Relaxed structures from a DFT study of interstitial F in Ga2O3 (C2/m)

They can include metastable forms and reference structures, such as a clean host or a free molecule. Learned potentials proposed many of the starting structures, and made any amorphous part.

A periodic cell (FGa64O96, charge +3), relaxed in r2SCAN:
161
Lattice="0 -12.1589 0 10.8679 0 5.6456 -2.7772 -6.0795 11.2817" pbc="T T T"
O -0.329 -1.583 1.349
Ga 0.555 -12.182 1.379
O -0.316 -10.615 1.385
O -0.29 -7.614 1.383
O -0.291 -4.565 1.376
Ga 0.722 -9.114 1.679
Ga 0.697 -6.088 1.653
Ga 0.717 -3.068 1.693
F 3.79 -10.458 2.246
O 3.558 -7.59 2.189
O 3.542 -4.525 2.172
O 3.274 -1.141 2.478
O 2.584 -12.176 3.114
O 1.176 -12.365 3.252
O 1.205 -6.097 3.422
O 1.202 -9.175 3.457
O 1.184 -3.06 3.468
Ga 4.024 -7.569 3.969
Ga 4.005 -4.554 3.957
Ga 4.112 -10.6 4.178
O 5.022 -6.056 4.245
O 5.045 -3.048 4.208
Ga 4.123 -1.515 4.231
O 5.075 -12.13 4.27
O 5.052 -9.071 4.262
Ga 6.991 -12.144 4.602
Ga 6.97 -9.09 4.597
Ga 0.822 -7.593 4.587
Ga 6.937 -6.067 4.602
Ga 0.813 -4.602 4.599
Ga 6.964 -3.05 4.597
Ga 0.747 -13.808 4.714
Ga 0.735 -10.541 4.736
O 2.66 -13.687 5.335
O 8.85 -12.156 5.298
O 2.655 -10.651 5.289
O 8.833 -9.119 5.296
O 2.7 -7.616 5.29
O 8.828 -6.076 5.298
O 2.699 -4.553 5.289
O 8.825 -3.041 5.294
O 0.62 -12.16 5.921
O 6.764 -10.634 5.991
O 0.632 -9.092 6.033
O 6.77 -7.593 5.995
O 0.654 -6.091 5.996
O 6.765 -4.554 5.989
O 0.629 -3.08 6.037
O 6.753 -1.517 5.986
Ga 2.518 -12.171 6.715
Ga 8.632 -10.623 6.694
Ga 2.534 -9.098 6.714
Ga 8.659 -7.594 6.694
Ga 2.541 -6.084 6.682
Ga 8.657 -4.571 6.694
Ga 2.527 -3.063 6.723
Ga 8.623 -1.546 6.689
O -1.685 -13.687 6.989
O 4.436 -12.161 6.992
O -1.682 -10.628 6.992
O 4.436 -9.135 7.011
O -1.692 -7.581 7.044
O 4.435 -6.082 7.023
O -1.694 -4.577 7.046
O 4.44 -3.026 6.993
Ga -0.723 -15.211 7.33
Ga 5.451 -13.674 7.331
Ga -0.715 -12.159 7.277
Ga 5.452 -10.645 7.323
Ga -0.72 -9.104 7.331
Ga 5.44 -7.603 7.301
Ga -0.67 -6.078 7.313
Ga 5.436 -4.557 7.299
O 2.135 -13.681 7.847
O 8.303 -12.166 7.833
O 2.143 -10.643 7.825
O 8.287 -9.117 7.853
O 2.161 -7.594 7.862
O 8.304 -6.085 7.857
O 2.164 -4.576 7.854
O 8.282 -3.055 7.851
O -0.224 -12.163 9.041
O -0.207 -15.191 9.09
O 5.934 -13.675 9.089
O 5.92 -10.644 9.09
O -0.206 -9.124 9.095
O 5.887 -7.606 9.082
O -0.183 -6.082 9.1
O 5.893 -4.559 9.077
Ga 2.67 -13.67 9.595
Ga 8.741 -12.175 9.613
Ga 2.676 -10.658 9.574
Ga 8.767 -9.129 9.62
Ga 2.683 -7.609 9.611
Ga 8.783 -6.097 9.628
Ga 2.687 -4.553 9.601
Ga 8.764 -3.061 9.618
O 3.652 -15.187 9.898
O 9.779 -13.682 9.87
O 3.665 -12.162 9.884
O 9.787 -10.668 9.864
O 3.632 -9.137 9.934
O 9.788 -7.621 9.913
O 9.778 -4.571 9.918
O 3.628 -6.083 9.964
Ga -0.58 -16.696 10.212
Ga 5.564 -15.199 10.241
Ga -0.597 -13.66 10.213
Ga -0.608 -10.669 10.196
Ga 5.56 -9.123 10.243
Ga -0.594 -7.612 10.207
Ga 5.563 -6.08 10.234
Ga 5.563 -12.16 10.252
O 1.345 -16.689 10.943
O 7.444 -15.205 10.936
O 1.314 -13.635 10.884
O 7.443 -12.151 10.941
O 1.311 -10.688 10.86
O 7.444 -9.12 10.937
O 7.441 -6.087 10.93
O 1.336 -7.63 10.98
O 5.39 -13.672 11.636
O -0.743 -12.152 11.617
O 5.37 -10.622 11.646
O 5.37 -7.601 11.639
O -0.682 -6.04 11.649
O 5.374 -4.564 11.635
O -0.698 -15.222 11.667
O -0.704 -9.07 11.671
Ga 1.191 -9.275 12.139
Ga 1.234 -6.065 12.119
Ga 1.213 -15.056 12.204
Ga 7.266 -13.681 12.339
Ga 1.134 -12.158 12.326
Ga 7.261 -10.632 12.342
Ga 7.269 -7.594 12.327
Ga 7.268 -4.561 12.326
O 3.069 -15.165 12.637
O 3.04 -12.133 12.642
O 2.99 -9.071 12.704
O 3.006 -6.065 12.729
Ga 4.067 -13.641 12.948
Ga 4.034 -10.612 12.949
Ga 4.059 -16.69 12.95
Ga 4.067 -7.579 12.959
O 6.915 -15.205 13.493
O 6.918 -12.157 13.489
O 6.917 -9.106 13.494
O 6.878 -6.078 13.476
O 4.522 -16.7 14.722
O 4.531 -13.655 14.718
O 4.527 -10.63 14.712
O 4.527 -7.591 14.728
Ga 7.368 -6.074 15.228
Ga 7.382 -15.204 15.267
Ga 7.372 -12.16 15.265
Ga 7.375 -9.109 15.27
O 8.384 -16.73 15.58
O 8.379 -13.681 15.554
O 8.374 -10.631 15.551
O 8.381 -7.581 15.578

A periodic cell (FGa64O96, atomic moments summing to 0.9 μB), relaxed in r2SCAN:
161
Lattice="0 -12.1589 0 10.8679 0 5.6456 -2.7772 -6.0795 11.2817" pbc="T T T"
O -0.3 -10.675 1.344
O -0.301 -7.563 1.343
O -0.281 -4.563 1.384
O -0.281 -1.517 1.384
Ga 0.625 -9.12 1.529
Ga 0.735 -12.169 1.668
Ga 0.735 -6.071 1.669
Ga 0.711 -3.04 1.659
O 3.738 -10.716 2.131
O 3.735 -7.52 2.132
O 3.577 -4.554 2.203
O 3.578 -1.525 2.202
O 0.73 -9.119 3.432
O 1.183 -3.04 3.433
O 1.178 -12.136 3.452
F 2.667 -9.118 3.467
O 1.177 -6.102 3.454
Ga 4.003 -10.607 3.96
Ga 4.002 -7.628 3.96
Ga 4.054 -4.57 3.977
Ga 4.054 -1.509 3.976
O 5.028 -12.138 4.282
O 5.065 -9.118 4.302
O 5.028 -6.098 4.284
O 5.043 -3.039 4.268
Ga 0.826 -13.687 4.597
Ga 6.935 -12.154 4.596
Ga 6.952 -9.118 4.59
Ga 6.935 -6.081 4.596
Ga 0.827 -4.55 4.598
Ga 6.949 -3.039 4.604
Ga 0.78 -10.704 4.698
Ga 0.778 -7.531 4.701
O 2.706 -13.682 5.281
O 8.832 -12.162 5.291
O 2.681 -10.694 5.338
O 8.846 -9.119 5.29
O 2.682 -7.543 5.34
O 8.832 -6.076 5.292
O 2.707 -4.555 5.282
O 8.845 -3.04 5.297
O 0.63 -12.187 6.022
O 6.784 -10.638 6.005
O 0.645 -9.117 6.001
O 6.785 -7.598 6.006
O 0.631 -6.047 6.023
O 6.784 -4.557 5.999
O 0.652 -3.037 5.992
O 6.784 -1.52 5.999
Ga 2.547 -12.165 6.703
Ga 8.652 -10.65 6.684
Ga 2.544 -9.119 6.702
Ga 8.653 -7.588 6.684
Ga 2.548 -6.073 6.704
Ga 8.674 -4.559 6.687
Ga 2.55 -3.039 6.675
Ga 8.674 -1.522 6.686
O -1.689 -13.684 7.021
O 4.453 -12.162 7.036
O -1.676 -10.635 7.026
O 4.443 -9.117 7.034
O -1.677 -7.598 7.027
O 4.455 -6.07 7.039
O -1.688 -4.55 7.023
O 4.457 -3.037 7.018
Ga -0.678 -15.195 7.303
Ga 5.456 -13.677 7.311
Ga -0.706 -12.165 7.327
Ga 5.444 -10.637 7.304
Ga -0.688 -9.116 7.327
Ga 5.444 -7.594 7.305
Ga -0.705 -6.068 7.327
Ga 5.458 -4.553 7.312
O 2.181 -13.686 7.838
O 8.306 -12.166 7.848
O 8.307 -6.074 7.848
O 2.181 -4.552 7.838
O 8.319 -3.04 7.848
O 2.165 -10.638 7.862
O 8.351 -9.119 7.851
O 2.165 -7.601 7.862
O -0.216 -15.198 9.078
O 5.942 -13.678 9.081
O -0.208 -12.153 9.085
O 5.94 -10.638 9.075
O -0.209 -9.12 9.09
O 5.941 -7.6 9.076
O -0.208 -6.086 9.085
O 5.944 -4.56 9.082
Ga 2.673 -13.685 9.605
Ga 8.768 -12.175 9.619
Ga 2.672 -10.639 9.621
Ga 8.78 -9.12 9.632
Ga 2.672 -7.604 9.622
Ga 8.767 -6.064 9.62
Ga 2.674 -4.557 9.605
Ga 8.787 -3.041 9.622
O 3.676 -15.2 9.886
O 9.786 -13.68 9.909
O 3.666 -12.161 9.893
O 9.753 -10.656 9.949
O 3.67 -9.121 9.91
O 3.667 -6.081 9.892
O 9.787 -4.559 9.911
O 9.752 -7.584 9.951
Ga -0.548 -16.723 10.235
Ga 5.574 -15.199 10.238
Ga -0.548 -13.676 10.234
Ga 5.57 -12.159 10.237
Ga -0.566 -10.639 10.246
Ga 5.577 -9.119 10.234
Ga -0.566 -7.602 10.247
Ga 5.569 -6.081 10.237
O 1.333 -16.715 10.889
O 7.458 -15.198 10.933
O 1.333 -13.682 10.889
O 7.453 -12.162 10.938
O 1.333 -10.631 10.924
O 7.459 -9.12 10.939
O 1.332 -7.61 10.924
O 7.452 -6.075 10.939
O 5.404 -13.676 11.633
O -0.723 -12.16 11.636
O 5.415 -10.631 11.633
O -0.73 -9.12 11.639
O 5.415 -7.608 11.632
O -0.721 -6.079 11.636
O 5.404 -4.562 11.633
O -0.716 -15.2 11.661
Ga 1.196 -15.197 12.336
Ga 7.274 -13.68 12.332
Ga 1.207 -12.126 12.289
Ga 7.285 -10.64 12.332
Ga 1.164 -9.12 12.339
Ga 7.285 -7.6 12.333
Ga 1.207 -6.112 12.289
Ga 7.274 -4.559 12.333
O 3.107 -15.196 12.627
O 3.117 -12.128 12.622
O 3.117 -6.107 12.621
O 3.079 -9.118 12.657
Ga 4.067 -16.727 12.946
Ga 4.069 -13.666 12.948
Ga 4.094 -10.622 12.952
Ga 4.095 -7.613 12.951
O 6.909 -15.199 13.487
O 6.928 -12.158 13.496
O 6.925 -9.12 13.494
O 6.928 -6.081 13.496
O 4.547 -16.723 14.719
O 4.548 -13.672 14.721
O 4.54 -10.635 14.73
O 4.54 -7.601 14.73
Ga 7.393 -15.203 15.251
Ga 7.394 -12.167 15.273
Ga 7.396 -9.123 15.268
Ga 7.395 -6.078 15.273
O 8.401 -16.716 15.557
O 8.401 -13.688 15.556
O 8.392 -10.644 15.557
O 8.393 -7.601 15.557

A periodic cell (FGa64O96, charge +2, atomic moments summing to 0.9 μB), relaxed in r2SCAN:
161
Lattice="0 -12.1589 0 10.8679 0 5.6456 -2.7772 -6.0795 11.2817" pbc="T T T"
Ga 0.584 -12.165 1.419
O -0.312 -10.609 1.388
O -0.286 -7.611 1.386
O -0.292 -4.558 1.385
O -0.319 -1.558 1.38
Ga 0.726 -9.11 1.687
Ga 0.698 -6.081 1.657
Ga 0.721 -3.057 1.684
F 3.779 -10.481 2.246
O 3.571 -7.599 2.188
O 3.547 -4.554 2.211
O 3.691 -1.541 2.161
O 2.502 -12.172 3.169
O 1.125 -12.247 3.34
O 1.196 -6.091 3.427
O 1.198 -9.167 3.466
O 1.188 -3.031 3.464
Ga 4.028 -7.582 3.969
Ga 4.039 -4.55 3.985
Ga 4.002 -1.511 4.01
O 5.04 -12.161 4.25
Ga 4.086 -10.629 4.164
O 5.039 -9.097 4.265
O 5.032 -6.073 4.263
O 5.019 -3.023 4.272
Ga 6.958 -12.16 4.597
Ga 6.96 -9.105 4.601
Ga 0.824 -7.587 4.595
Ga 6.943 -6.073 4.604
Ga 0.823 -4.59 4.598
Ga 6.934 -3.038 4.599
Ga 0.751 -13.795 4.739
Ga 0.731 -10.535 4.752
O 2.663 -13.705 5.324
O 8.843 -12.158 5.298
O 2.65 -10.637 5.312
O 8.835 -9.124 5.296
O 2.701 -7.614 5.287
O 8.835 -6.082 5.299
O 2.701 -4.562 5.296
O 8.822 -3.039 5.295
O 0.621 -12.154 5.958
O 6.76 -10.642 5.993
O 0.629 -9.086 6.04
O 6.776 -7.601 5.996
O 0.651 -6.088 5.995
O 6.771 -4.557 5.996
O 0.627 -3.084 6.043
O 6.762 -1.512 5.994
Ga 2.523 -12.173 6.721
Ga 8.635 -10.63 6.687
Ga 2.538 -9.103 6.725
Ga 8.665 -7.598 6.692
Ga 2.542 -6.079 6.683
Ga 8.659 -4.564 6.692
Ga 2.542 -3.061 6.713
Ga 8.629 -1.539 6.688
O -1.679 -13.686 7.011
O 4.434 -12.153 7
O -1.685 -10.636 6.993
O 4.443 -9.129 7.013
O -1.694 -7.583 7.035
O 4.443 -6.082 7.024
O -1.693 -4.571 7.041
O 4.44 -3.04 7.03
Ga -0.715 -15.212 7.346
Ga 5.435 -13.675 7.309
Ga -0.711 -12.158 7.309
Ga 5.45 -10.642 7.329
Ga -0.729 -9.108 7.33
Ga 5.447 -7.601 7.303
Ga -0.677 -6.077 7.308
Ga 5.445 -4.561 7.308
O 8.31 -12.163 7.839
O 2.154 -10.644 7.85
O 8.292 -9.121 7.849
O 2.168 -7.59 7.846
O 2.144 -13.685 7.85
O 8.312 -6.085 7.854
O 2.167 -4.572 7.861
O 8.293 -3.048 7.854
O -0.204 -15.197 9.107
O 5.921 -13.674 9.078
O -0.216 -12.155 9.071
O 5.94 -10.646 9.089
O -0.213 -9.134 9.082
O 5.913 -7.606 9.079
O -0.203 -6.077 9.089
O 5.918 -4.561 9.081
Ga 2.676 -13.672 9.601
Ga 8.746 -12.175 9.617
Ga 2.653 -10.646 9.62
Ga 8.766 -9.126 9.617
Ga 2.693 -7.609 9.594
Ga 8.788 -6.093 9.626
Ga 2.677 -4.564 9.619
Ga 8.776 -3.058 9.621
O 3.65 -15.195 9.909
O 9.782 -13.68 9.89
O 3.66 -12.155 9.896
O 9.782 -10.663 9.876
O 3.658 -9.135 9.898
O 9.788 -7.619 9.91
O 3.654 -6.084 9.93
O 9.787 -4.569 9.916
Ga -0.565 -16.713 10.234
Ga 5.568 -15.199 10.235
Ga -0.586 -13.662 10.232
Ga 5.564 -12.162 10.247
Ga -0.588 -10.648 10.237
Ga 5.566 -9.124 10.242
Ga -0.572 -7.619 10.2
Ga 5.573 -6.082 10.235
O 7.453 -15.198 10.936
O 1.322 -13.642 10.894
O 7.448 -12.162 10.941
O 1.311 -10.644 10.923
O 7.451 -9.123 10.938
O 1.331 -7.624 10.882
O 7.452 -6.084 10.931
O 1.345 -16.721 10.969
O 5.397 -13.677 11.636
O -0.739 -12.162 11.632
O 5.39 -10.638 11.641
O -0.732 -9.098 11.646
O 5.386 -7.601 11.637
O 5.393 -4.556 11.633
O -0.696 -15.227 11.677
O -0.683 -6.061 11.658
Ga 1.222 -15.079 12.208
Ga 1.237 -6.16 12.176
Ga 7.273 -13.684 12.338
Ga 1.145 -12.139 12.34
Ga 7.265 -10.638 12.341
Ga 1.164 -9.176 12.284
Ga 7.268 -7.596 12.33
Ga 7.274 -4.562 12.326
O 3.078 -15.175 12.647
O 3.06 -9.11 12.645
O 3.056 -12.149 12.654
O 3.06 -6.055 12.676
Ga 4.08 -16.695 12.952
Ga 4.077 -13.653 12.954
Ga 4.06 -10.631 12.951
Ga 4.062 -7.592 12.953
O 6.922 -15.206 13.498
O 6.921 -12.163 13.494
O 6.923 -9.113 13.497
O 6.889 -6.077 13.482
O 4.524 -16.71 14.729
O 4.535 -13.669 14.726
O 4.523 -10.633 14.724
O 4.53 -7.596 14.723
Ga 7.372 -6.082 15.239
Ga 7.392 -15.211 15.272
Ga 7.384 -12.163 15.269
Ga 7.381 -9.117 15.275
O 8.39 -16.735 15.587
O 8.387 -13.686 15.561
O 8.382 -10.639 15.555
O 8.385 -7.589 15.579

A periodic cell (FGa32O48, charge +2, atomic moments summing to 0.9 μB), relaxed in r2SCAN:
81
Lattice="7.5168 1.5199 -5.6385 -6.1282 7.5993 -0.0024 4.7396 7.5993 5.6432" pbc="T T T"
O 3.422 6.051 -5.249
Ga 5.28 2.999 -4.519
Ga 5.251 6.085 -4.529
O 7.191 2.999 -4.177
O 1.107 7.588 -4.188
Ga 2.09 6.055 -3.936
Ga 2.131 9.105 -3.88
O 4.932 1.489 -3.363
O 4.955 4.544 -3.396
O 4.917 7.595 -3.36
O 8.684 5.021 -2.522
O 3.008 11.34 -2.367
O 2.598 2.991 -2.186
O 2.593 6.011 -2.168
O 8.712 7.597 -2.125
O 2.567 9.006 -2.081
Ga 5.663 10.583 -1.702
Ga 5.424 4.527 -1.632
Ga -0.687 6.034 -1.569
Ga 5.42 7.546 -1.601
Ga -0.701 9.053 -1.615
Ga 5.448 13.649 -1.6
O 0.299 10.598 -1.369
O 0.305 4.493 -1.333
O 6.458 6.029 -1.34
O 0.318 7.549 -1.287
O 6.462 9.034 -1.262
O 6.457 12.141 -1.28
Ga 2.233 1.482 -1.019
Ga 2.241 4.498 -1.037
Ga 2.229 7.471 -0.971
Ga 8.381 9.106 -0.97
Ga 8.315 6.172 -0.883
Ga 2.075 10.414 -0.857
O 4.121 4.514 -0.309
O -2.054 6.063 -0.306
O 4.115 7.537 -0.255
O -2.013 9.083 -0.303
O 10.235 9.083 -0.264
F 4.261 10.521 -0.331
O 4.091 13.608 -0.299
O 2.069 2.998 0.341
O 2.108 12.05 0.295
O 2.058 6.001 0.418
O -4.087 7.599 0.424
O 8.164 10.612 0.403
O 8.187 7.582 0.455
O 2.099 9.042 0.475
Ga 3.958 5.992 1.114
Ga -2.188 7.546 1.065
Ga -2.157 10.608 1.053
Ga 3.95 15.196 1.14
Ga 3.941 8.959 1.22
Ga 3.939 12.202 1.171
Ga 0.515 3.06 1.268
O -0.37 4.626 1.346
O 5.887 6.026 1.392
O -0.28 7.559 1.441
O 5.824 9.08 1.444
O -0.231 10.604 1.363
O 5.823 12.13 1.415
Ga 0.737 6.055 1.738
Ga 6.831 7.568 1.738
Ga 0.699 9.071 1.74
Ga 6.829 10.608 1.705
Ga 0.757 12.114 1.695
O -2.428 9.086 2.232
O 3.574 10.601 2.18
O 3.62 4.48 2.263
O 3.581 7.482 2.327
O 3.553 13.67 2.293
O 1.181 9.1 3.5
O 1.226 12.121 3.466
O 1.174 15.163 3.496
Ga 4.006 10.603 3.969
Ga 4.073 7.553 4.102
O 5.033 9.11 4.335
O -1.067 13.63 4.342
Ga 0.83 13.647 4.637
Ga 0.859 10.627 4.654
O 2.734 10.604 5.342

A periodic cell (FGa32O48, charge +3), relaxed in HSE06:
81
Lattice="7.5168 1.5199 -5.6385 -6.1282 7.5993 -0.0024 4.7396 7.5993 5.6432" pbc="T T T"
O 3.505 6.143 -5.272
Ga 5.396 5.9 -4.835
Ga 5.306 3.006 -4.628
O 7.227 3.07 -4.304
O 1.091 7.562 -4.323
Ga 1.988 9.112 -4.284
Ga 2.138 6.077 -3.988
O 4.982 1.511 -3.467
O 4.983 4.577 -3.516
O 4.671 8.017 -3.159
O 4 9.111 -2.549
O 2.622 8.932 -2.419
O 2.596 3.046 -2.225
O 2.547 6.081 -2.198
O 8.715 7.607 -2.224
O 2.583 12.134 -2.212
Ga 5.458 4.581 -1.749
Ga -0.634 6.074 -1.7
Ga -0.661 9.136 -1.718
O 0.338 10.653 -1.46
Ga 5.521 10.677 -1.491
O 0.315 4.549 -1.359
O 6.467 6.087 -1.447
O 0.318 7.618 -1.384
Ga 5.537 7.615 -1.422
O 6.488 9.154 -1.376
O 6.461 12.205 -1.384
Ga 2.234 1.549 -1.094
Ga 2.226 4.552 -1.08
Ga 8.388 6.103 -1.07
Ga 8.402 9.132 -1.076
Ga 2.177 7.495 -0.947
Ga 2.154 10.772 -0.915
O 4.134 4.616 -0.428
O 10.257 9.125 -0.372
O -1.973 9.162 -0.364
O 4.075 10.65 -0.372
O 4.117 13.675 -0.382
O -1.969 6.051 -0.328
O 4.083 7.609 -0.312
O 8.186 7.611 0.33
O -4.004 7.65 0.332
O 2.024 9.137 0.26
O 8.192 10.66 0.315
O 2.098 3.044 0.37
O 2.037 6.065 0.377
O 2.056 12.214 0.363
Ga -2.099 7.615 0.793
Ga -2.107 10.809 0.899
Ga 3.919 15.18 1.018
Ga 3.949 6.131 1.082
Ga 3.944 9.139 1.057
Ga 3.969 12.192 1.052
O 5.864 6.135 1.35
O 5.866 9.134 1.347
O -0.24 10.687 1.297
O 5.878 12.164 1.348
O -0.326 4.572 1.392
O -0.324 7.605 1.381
Ga 0.7 9.142 1.611
Ga 6.872 10.648 1.64
Ga 0.731 3.055 1.654
Ga 0.695 6.082 1.666
Ga 6.885 7.633 1.672
Ga 0.713 12.216 1.659
O 3.64 4.594 2.176
O 3.553 7.642 2.197
F -2.291 9.323 2.217
O 3.594 10.656 2.165
O 3.593 13.683 2.199
O 1.171 9.118 3.372
O 1.192 12.172 3.425
O 1.237 15.205 3.441
Ga 4.053 7.617 3.946
Ga 4.111 10.623 3.911
Ga -2.064 12.196 3.961
O 5.079 9.11 4.256
O -1.067 13.713 4.261
Ga 0.842 10.62 4.514
Ga 0.828 13.672 4.546
O 2.733 10.586 5.175

A periodic cell (FGa32O48, charge +2, net moment 1 μB), relaxed in HSE06:
81
Lattice="7.5168 1.5199 -5.6385 -6.1282 7.5993 -0.0024 4.7396 7.5993 5.6432" pbc="T T T"
O 3.471 6.116 -5.301
Ga 5.307 3.048 -4.619
Ga 5.365 6.036 -4.647
O 7.231 3.078 -4.292
O 1.09 7.564 -4.311
Ga 1.973 9.117 -4.314
Ga 2.141 6.08 -3.999
O 5.001 1.527 -3.458
O 4.975 4.56 -3.469
O 5.132 7.572 -3.517
O 3.829 9.176 -2.535
O 2.53 9.013 -2.385
O 2.604 3.036 -2.213
O 2.564 6.103 -2.211
O 8.714 7.623 -2.22
O 2.565 12.138 -2.19
Ga 5.477 4.59 -1.72
Ga -0.624 6.079 -1.717
Ga 5.431 7.622 -1.69
Ga -0.68 9.127 -1.692
Ga 5.527 10.681 -1.472
O 0.341 4.556 -1.397
O 6.445 6.108 -1.395
O 0.337 7.622 -1.407
O 6.447 9.135 -1.411
O 0.329 10.645 -1.426
O 6.459 12.216 -1.373
Ga 2.241 1.53 -1.077
Ga 2.238 4.553 -1.086
Ga 8.356 6.128 -1.068
Ga 8.366 9.14 -1.07
Ga 2.175 7.496 -0.92
Ga 2.138 10.797 -0.873
O 4.129 4.595 -0.422
O -1.983 6.068 -0.447
O 4.084 7.606 -0.373
O 10.252 9.141 -0.375
O 4.069 10.672 -0.358
O 4.103 13.685 -0.388
O -1.978 9.117 -0.332
O -4.013 7.621 0.327
O 8.186 7.629 0.336
O 2.043 9.154 0.288
O 8.179 10.653 0.334
O 2.117 3.015 0.38
O 2.051 6.057 0.379
O 2.047 12.227 0.395
Ga -2.093 7.493 0.865
Ga -2.111 10.77 0.91
Ga 3.959 6.127 1.049
Ga 3.952 9.146 1.046
Ga 3.914 15.203 1.015
Ga 3.966 12.198 1.07
O -0.242 4.541 1.343
O -0.254 7.623 1.343
O 5.859 9.152 1.34
O -0.243 10.675 1.312
O 5.852 6.128 1.364
O 5.876 12.166 1.362
Ga 6.856 7.638 1.638
Ga 0.721 9.15 1.645
Ga 0.757 3.044 1.663
Ga 0.697 6.075 1.67
Ga 6.869 10.652 1.664
Ga 0.692 12.211 1.672
O 3.643 4.587 2.172
O 3.568 7.642 2.178
O 3.602 10.659 2.192
O 3.603 13.701 2.185
F -2.308 9.305 2.263
O 1.17 9.142 3.411
O 1.184 12.169 3.416
O 1.199 15.222 3.409
Ga 4.047 7.628 3.935
Ga 4.077 10.644 3.964
Ga -2.071 12.202 3.959
O 5.066 9.123 4.268
O -1.074 13.722 4.254
Ga 0.847 13.679 4.525
Ga 0.856 10.661 4.575
O 2.728 10.645 5.249

A periodic cell (FGa32O48, charge +1), relaxed in HSE06:
81
Lattice="7.5168 1.5199 -5.6385 -6.1282 7.5993 -0.0024 4.7396 7.5993 5.6432" pbc="T T T"
O 3.45 6.081 -5.33
Ga 5.385 5.993 -4.681
Ga 5.33 3.03 -4.632
O 7.266 3.054 -4.27
O 1.132 7.612 -4.269
Ga 2.089 9.13 -4.109
Ga 2.15 6.1 -3.997
O 5.178 7.493 -3.592
O 4.999 1.523 -3.468
O 4.985 4.533 -3.482
O 4.028 9.248 -2.383
O 2.586 3.051 -2.224
O 2.597 6.131 -2.212
O 8.703 7.62 -2.229
O 2.61 9.177 -2.21
O 2.601 12.16 -2.191
Ga 5.342 7.659 -1.752
Ga 5.486 4.609 -1.732
Ga -0.614 6.101 -1.728
Ga -0.665 9.142 -1.707
Ga 5.344 10.584 -1.559
O 0.349 4.575 -1.406
O 6.416 6.144 -1.413
O 0.361 7.639 -1.421
O 6.43 9.126 -1.417
O 0.33 10.663 -1.425
O 6.365 12.115 -1.408
Ga 2.246 1.532 -1.079
Ga 2.24 4.577 -1.093
Ga 8.327 6.133 -1.063
Ga 8.324 9.133 -1.073
Ga 2.204 7.544 -0.928
Ga 2.163 10.76 -0.912
O -1.995 6.063 -0.489
O 4.13 4.604 -0.437
O -1.982 9.112 -0.389
O 10.242 9.139 -0.372
O 4.104 13.716 -0.383
O 4.083 7.594 -0.329
O 4.051 10.72 -0.247
O 8.178 7.636 0.335
O 2.036 9.146 0.343
O 8.172 10.651 0.331
O 2.126 3.014 0.358
O 2.047 6.065 0.366
O -4.005 7.613 0.36
O 2.03 12.24 0.365
Ga -2.114 7.471 0.873
Ga -2.097 10.773 0.867
Ga 3.944 15.215 0.994
Ga 3.953 6.137 1.056
Ga 3.928 9.16 1.092
Ga 3.961 12.203 1.068
O -0.212 4.509 1.302
O -0.264 7.607 1.309
O -0.237 10.68 1.279
O 5.848 6.126 1.367
O 5.843 9.162 1.357
O 5.874 12.196 1.379
Ga 6.839 7.643 1.63
Ga 6.851 10.667 1.647
Ga 0.784 3.031 1.663
Ga 0.682 6.061 1.659
Ga 0.69 9.14 1.652
Ga 0.695 12.209 1.653
F -2.239 9.285 2.11
O 3.641 4.58 2.153
O 3.58 7.639 2.215
O 3.583 10.679 2.234
O 3.606 13.718 2.173
O 1.155 9.129 3.412
O 1.135 12.136 3.414
O 1.16 15.21 3.412
Ga -2.082 12.155 3.946
Ga 4.07 7.611 3.975
Ga 4.088 10.649 3.986
O 5.071 9.124 4.285
O -1.085 13.679 4.265
Ga 0.832 13.658 4.528
Ga 0.78 10.626 4.571
O 2.722 10.625 5.248

A periodic cell (FGa32O48, net moment 1 μB), relaxed in HSE06:
81
Lattice="7.5168 1.5199 -5.6385 -6.1282 7.5993 -0.0024 4.7396 7.5993 5.6432" pbc="T T T"
O 3.426 6.08 -5.288
Ga 5.295 3.026 -4.628
Ga 5.296 6.078 -4.615
O 7.21 3.001 -4.312
O 1.107 7.61 -4.259
Ga 2.081 6.083 -4.002
Ga 2.113 9.113 -3.98
O 4.961 1.515 -3.462
O 5.004 4.55 -3.463
O 4.967 7.587 -3.46
O 2.54 3.039 -2.219
O 8.271 4.555 -2.23
O 2.554 6.082 -2.231
O 8.668 7.574 -2.2
O 2.554 9.14 -2.198
F 4.057 12.159 -2.195
Ga 5.434 4.557 -1.687
Ga -0.69 6.068 -1.674
Ga 5.425 7.626 -1.691
Ga -0.704 9.107 -1.697
Ga 5.382 10.678 -1.696
O 0.304 4.549 -1.383
O 6.397 6.096 -1.378
O 0.298 7.593 -1.404
O 6.402 9.143 -1.377
O 0.279 10.623 -1.381
O 6.442 12.161 -1.356
Ga 2.215 1.512 -1.061
Ga 2.225 4.564 -1.074
Ga 2.201 7.583 -1.058
Ga 8.312 9.135 -1.059
Ga 8.278 6.156 -0.944
Ga 2.157 10.561 -0.943
O 4.096 4.548 -0.415
O -2.04 6.071 -0.387
O 4.09 7.599 -0.383
O -2.036 9.111 -0.414
O 10.208 9.128 -0.383
O 4.066 10.582 -0.317
O 4.068 13.743 -0.321
O 2.057 6.062 0.333
O -4.089 7.594 0.344
O 2.035 12.165 0.342
O 2.058 3.029 0.372
O 8.151 7.642 0.364
O 2.017 9.084 0.37
O 8.161 10.647 0.357
Ga 3.979 6.113 0.987
Ga -2.161 7.559 0.986
Ga -2.169 10.637 1.035
Ga 3.922 12.166 1.045
Ga 3.944 15.203 1.036
Ga 3.929 9.126 1.053
O -0.301 4.575 1.321
O 5.891 6.109 1.323
O -0.247 7.55 1.326
O -0.252 10.639 1.33
O 5.835 9.134 1.383
O 5.825 12.167 1.37
Ga 0.616 3.026 1.498
Ga 6.821 10.652 1.649
Ga 0.743 6.055 1.65
Ga 6.829 7.629 1.674
Ga 0.665 9.094 1.667
Ga 0.689 12.17 1.666
O 3.754 4.639 2.11
O -2.366 9.038 2.11
O 3.6 7.608 2.188
O 3.558 10.65 2.204
O 3.569 13.682 2.205
O 1.158 9.114 3.426
O 1.16 12.165 3.428
O 1.151 15.192 3.436
Ga -2.135 12.125 3.938
Ga 4.046 7.59 3.97
Ga 4.04 10.635 3.962
O 5.035 9.119 4.263
O -1.121 13.658 4.268
Ga 0.805 10.641 4.577
Ga 0.786 13.673 4.584
O 2.702 10.638 5.263
